Relaxed structures: W2Fe3Al2

In W2Fe3Al2, one Fe atom in 12 (site 3 of 3) was replaced by Co or Ru. All runs used one cell of 28 atoms, in which the atoms and the lattice relaxed.

W2Fe3Al2 (R3m), relaxed in r2SCAN:
{"group": "R3m", "cell": {"a": 4.051, "c": 19.636}, "sites": [["Al", "3a", 0, 0, 0.2517], ["Al", "3a", 0, 0, 0.7424], ["Fe", "3a", 0, 0, 0.1231], ["Fe", "3a", 0, 0, 0.6189], ["Fe", "3a", 0, 0, 0.8712], ["W", "3a", 0, 0, 0.4921], ["W", "3a", 0, 0, 0]]}

W2Fe3Al2 (R3m), relaxed in r2SCAN+rVV10:
{"group": "R3m", "cell": {"a": 4.042, "c": 19.592}, "sites": [["Al", "3a", 0, 0, 0.2518], ["Al", "3a", 0, 0, 0.7424], ["Fe", "3a", 0, 0, 0.1232], ["Fe", "3a", 0, 0, 0.6189], ["Fe", "3a", 0, 0, 0.8712], ["W", "3a", 0, 0, 0.492], ["W", "3a", 0, 0, 0]]}

Co substituting for Fe (site 3 of 3) in W2Fe3Al2 (R3m), 1 in 12, spin-polarized, relaxed in r2SCAN (doubtful):
{"group": "R3m", "cell": {"a": 8.113, "c": 19.681}, "sites": [["Al", "3a", 0, 0, 0.2517], ["Al", "3a", 0, 0, 0.7429], ["Al", "9b", 0.167, 0.334, 0.5849], ["Al", "9b", 0.1672, 0.3343, 0.0757], ["Co", "3a", 0, 0, 0.871], ["Fe", "3a", 0, 0, 0.1227], ["Fe", "3a", 0, 0, 0.6194], ["Fe", "9b", 0.0001, 0.5, 0.871], ["Fe", "9b", 0.0006, 0.5003, 0.123], ["Fe", "9b", 0.167, 0.3339, 0.9525], ["W", "3a", 0, 0, 0], ["W", "3a", 0, 0, 0.4926], ["W", "9b", 0.1667, 0.3335, 0.3333], ["W", "9b", 0.1674, 0.3348, 0.8252]]}

Co substituting for Fe (site 3 of 3) in W2Fe3Al2 (R3m), 1 in 12, spin-polarized, relaxed in PBEsol:
{"group": "R3m", "cell": {"a": 8.079, "c": 19.607}, "sites": [["Al", "3a", 0, 0, 0.2524], ["Al", "3a", 0, 0, 0.7426], ["Al", "9b", 0.167, 0.334, 0.5853], ["Al", "9b", 0.1671, 0.3341, 0.0756], ["Co", "3a", 0, 0, 0.8712], ["Fe", "3a", 0, 0, 0.123], ["Fe", "3a", 0, 0, 0.6187], ["Fe", "9b", 0, 0.5, 0.1229], ["Fe", "9b", 0.0003, 0.5001, 0.619], ["Fe", "9b", 0.1667, 0.3334, 0.2044], ["W", "3a", 0, 0, 0.0005], ["W", "3a", 0, 0, 0.4923], ["W", "9b", 0.1671, 0.3341, 0.3331], ["W", "9b", 0.1674, 0.3349, 0.8254]]}

Ru substituting for Fe (site 3 of 3) in W2Fe3Al2 (R3m), 1 in 12, relaxed in r2SCAN:
{"group": "R3m", "cell": {"a": 8.139, "c": 19.701}, "sites": [["Al", "3a", 0, 0, 0.252], ["Al", "3a", 0, 0, 0.7408], ["Al", "9b", 0.0039, 0.5019, 0.2527], ["Al", "9b", 0.1681, 0.3361, 0.0755], ["Fe", "3a", 0, 0, 0.1232], ["Fe", "3a", 0, 0, 0.6188], ["Fe", "9b", 0.0007, 0.5003, 0.871], ["Fe", "9b", 0.0017, 0.5009, 0.1228], ["Fe", "9b", 0.1675, 0.335, 0.9526], ["Ru", "3a", 0, 0, 0.8712], ["W", "3a", 0, 0, 0.0019], ["W", "3a", 0, 0, 0.4925], ["W", "9b", 0.0012, 0.5006, 0.9999], ["W", "9b", 0.1693, 0.3386, 0.8246]]}

Ru substituting for Fe (site 3 of 3) in W2Fe3Al2 (R3m), 1 in 12, relaxed in PBEsol:
{"group": "R3m", "cell": {"a": 8.113, "c": 19.659}, "sites": [["Al", "3a", 0, 0, 0.2524], ["Al", "3a", 0, 0, 0.7407], ["Al", "9b", 0.0039, 0.502, 0.253], ["Al", "9b", 0.1681, 0.3362, 0.0755], ["Fe", "3a", 0, 0, 0.1231], ["Fe", "3a", 0, 0, 0.6188], ["Fe", "9b", 0.0007, 0.5003, 0.871], ["Fe", "9b", 0.0015, 0.5007, 0.1227], ["Fe", "9b", 0.1673, 0.3347, 0.9525], ["Ru", "3a", 0, 0, 0.8711], ["W", "3a", 0, 0, 0.0018], ["W", "3a", 0, 0, 0.4927], ["W", "9b", 0.0009, 0.5005, 0.9997], ["W", "9b", 0.1694, 0.3388, 0.8246]]}

Ru substituting for Fe (site 3 of 3) in W2Fe3Al2 (R3m), 1 in 12, relaxed in r2SCAN+rVV10:
{"group": "R3m", "cell": {"a": 8.121, "c": 19.654}, "sites": [["Al", "3a", 0, 0, 0.2521], ["Al", "3a", 0, 0, 0.7408], ["Al", "9b", 0.0039, 0.5019, 0.2527], ["Al", "9b", 0.1681, 0.3361, 0.0755], ["Fe", "3a", 0, 0, 0.1233], ["Fe", "3a", 0, 0, 0.6187], ["Fe", "9b", 0.0006, 0.5003, 0.8711], ["Fe", "9b", 0.0017, 0.5008, 0.1228], ["Fe", "9b", 0.1675, 0.335, 0.9525], ["Ru", "3a", 0, 0, 0.8712], ["W", "3a", 0, 0, 0.002], ["W", "3a", 0, 0, 0.4924], ["W", "9b", 0.0011, 0.5006, 0], ["W", "9b", 0.1693, 0.3386, 0.8244]]}
